Relaxed structures: AuAgCu6In4

In AuAgCu6In4, every Cu atom was replaced by Co, Ni or Pd. Each began in the structure of AuAgCu6In4, and the atoms and the lattice relaxed within its symmetry.

AuAgCu6In4 (P3m1), unstable to distortion according to a learned potential, relaxed in PBEsol (VASP):
{"group": "P3m1", "cell": {"a": 4.419, "c": 11.095}, "sites": [["Ag", "1a", 0, 0, 0.8324], ["Au", "1b", "1/3", "2/3", 0.6729], ["Cu", "1a", 0, 0, 0.3359], ["Cu", "1b", "1/3", "2/3", 0.1676], ["Cu", "1c", "2/3", "1/3", 0.0102], ["Cu", "1c", "2/3", "1/3", 0.2461], ["Cu", "1c", "2/3", "1/3", 0.4781], ["Cu", "1c", "2/3", "1/3", 0.7511], ["In", "1a", 0, 0, 0.1025], ["In", "1a", 0, 0, 0.5782], ["In", "1b", "1/3", "2/3", 0.4001], ["In", "1b", "1/3", "2/3", 0.9249]]}

AuAgCu6In4 (P3m1), unstable to distortion according to a learned potential, relaxed in mBEEF (VASP):
{"group": "P3m1", "cell": {"a": 4.434, "c": 11.132}, "sites": [["Ag", "1a", 0, 0, 0.8332], ["Au", "1b", "1/3", "2/3", 0.6714], ["Cu", "1a", 0, 0, 0.3375], ["Cu", "1b", "1/3", "2/3", 0.1614], ["Cu", "1c", "2/3", "1/3", 0.0176], ["Cu", "1c", "2/3", "1/3", 0.2502], ["Cu", "1c", "2/3", "1/3", 0.4807], ["Cu", "1c", "2/3", "1/3", 0.7445], ["In", "1a", 0, 0, 0.1037], ["In", "1a", 0, 0, 0.5792], ["In", "1b", "1/3", "2/3", 0.3976], ["In", "1b", "1/3", "2/3", 0.9229]]}

AuAgCo6In4 (P3m1), spin-polarized, unstable to distortion according to a learned potential, relaxed in PBEsol (VASP):
{"group": "P3m1", "cell": {"a": 4.328, "c": 10.9}, "sites": [["Ag", "1a", 0, 0, 0.8317], ["Au", "1b", "1/3", "2/3", 0.6733], ["Co", "1a", 0, 0, 0.3296], ["Co", "1b", "1/3", "2/3", 0.1702], ["Co", "1c", "2/3", "1/3", 0.0076], ["Co", "1c", "2/3", "1/3", 0.2468], ["Co", "1c", "2/3", "1/3", 0.4662], ["Co", "1c", "2/3", "1/3", 0.775], ["In", "1a", 0, 0, 0.1006], ["In", "1a", 0, 0, 0.5712], ["In", "1b", "1/3", "2/3", 0.3987], ["In", "1b", "1/3", "2/3", 0.9291]]}

AuAgNi6In4 (P3m1), unstable to distortion according to a learned potential, relaxed in PBEsol (VASP):
{"group": "P3m1", "cell": {"a": 4.299, "c": 11.017}, "sites": [["Ag", "1a", 0, 0, 0.8304], ["Au", "1b", "1/3", "2/3", 0.6738], ["In", "1a", 0, 0, 0.1103], ["In", "1a", 0, 0, 0.5727], ["In", "1b", "1/3", "2/3", 0.3898], ["In", "1b", "1/3", "2/3", 0.9283], ["Ni", "1a", 0, 0, 0.3393], ["Ni", "1b", "1/3", "2/3", 0.161], ["Ni", "1c", "2/3", "1/3", 0.02], ["Ni", "1c", "2/3", "1/3", 0.2488], ["Ni", "1c", "2/3", "1/3", 0.4747], ["Ni", "1c", "2/3", "1/3", 0.7509]]}

AuAgPd6In4 (P3m1), unstable to distortion according to a learned potential, relaxed in PBEsol (VASP):
{"group": "P3m1", "cell": {"a": 4.518, "c": 11.344}, "sites": [["Ag", "1a", 0, 0, 0.843], ["Au", "1b", "1/3", "2/3", 0.6577], ["In", "1a", 0, 0, 0.1097], ["In", "1a", 0, 0, 0.5905], ["In", "1b", "1/3", "2/3", 0.3907], ["In", "1b", "1/3", "2/3", 0.909], ["Pd", "1a", 0, 0, 0.3512], ["Pd", "1b", "1/3", "2/3", 0.1485], ["Pd", "1c", "2/3", "1/3", 0.0039], ["Pd", "1c", "2/3", "1/3", 0.2498], ["Pd", "1c", "2/3", "1/3", 0.495], ["Pd", "1c", "2/3", "1/3", 0.751]]}

AuAgPd6In4 (P3m1), unstable to distortion according to a learned potential, relaxed in MS2 (VASP):
{"group": "P3m1", "cell": {"a": 4.522, "c": 11.328}, "sites": [["Ag", "1a", 0, 0, 0.8412], ["Au", "1b", "1/3", "2/3", 0.6594], ["In", "1a", 0, 0, 0.1072], ["In", "1a", 0, 0, 0.589], ["In", "1b", "1/3", "2/3", 0.3936], ["In", "1b", "1/3", "2/3", 0.9108], ["Pd", "1a", 0, 0, 0.3484], ["Pd", "1b", "1/3", "2/3", 0.1516], ["Pd", "1c", "2/3", "1/3", 0.0037], ["Pd", "1c", "2/3", "1/3", 0.2498], ["Pd", "1c", "2/3", "1/3", 0.495], ["Pd", "1c", "2/3", "1/3", 0.7503]]}

AuAgPd6In4 (P3m1), unstable to distortion according to a learned potential, relaxed in mBEEF (VASP):
{"group": "P3m1", "cell": {"a": 4.53, "c": 11.437}, "sites": [["Ag", "1a", 0, 0, 0.8424], ["Au", "1b", "1/3", "2/3", 0.659], ["In", "1a", 0, 0, 0.1117], ["In", "1a", 0, 0, 0.5897], ["In", "1b", "1/3", "2/3", 0.3899], ["In", "1b", "1/3", "2/3", 0.9101], ["Pd", "1a", 0, 0, 0.3528], ["Pd", "1b", "1/3", "2/3", 0.1472], ["Pd", "1c", "2/3", "1/3", 0.0037], ["Pd", "1c", "2/3", "1/3", 0.2496], ["Pd", "1c", "2/3", "1/3", 0.494], ["Pd", "1c", "2/3", "1/3", 0.7499]]}

AuAgPd6In4 (P3m1), held on the lattice of AuAgCu6In4, relaxed in r2SCAN (VASP):
{"group": "P3m1", "cell": {"a": 4.445, "c": 11.2}, "sites": [["Ag", "1a", 0, 0, 0.8416], ["Au", "1b", "1/3", "2/3", 0.6589], ["In", "1a", 0, 0, 0.1052], ["In", "1a", 0, 0, 0.5885], ["In", "1b", "1/3", "2/3", 0.3947], ["In", "1b", "1/3", "2/3", 0.9109], ["Pd", "1a", 0, 0, 0.3473], ["Pd", "1b", "1/3", "2/3", 0.1523], ["Pd", "1c", "2/3", "1/3", 0.0035], ["Pd", "1c", "2/3", "1/3", 0.2498], ["Pd", "1c", "2/3", "1/3", 0.4957], ["Pd", "1c", "2/3", "1/3", 0.7515]]}

AuAgPd6In4 (P3m1), held on the lattice of AuAgCu6In4, relaxed in PBEsol (VASP):
{"group": "P3m1", "cell": {"a": 4.419, "c": 11.094}, "sites": [["Ag", "1a", 0, 0, 0.8417], ["Au", "1b", "1/3", "2/3", 0.6587], ["In", "1a", 0, 0, 0.1047], ["In", "1a", 0, 0, 0.589], ["In", "1b", "1/3", "2/3", 0.3952], ["In", "1b", "1/3", "2/3", 0.9104], ["Pd", "1a", 0, 0, 0.3469], ["Pd", "1b", "1/3", "2/3", 0.1526], ["Pd", "1c", "2/3", "1/3", 0.0037], ["Pd", "1c", "2/3", "1/3", 0.2499], ["Pd", "1c", "2/3", "1/3", 0.4958], ["Pd", "1c", "2/3", "1/3", 0.7514]]}
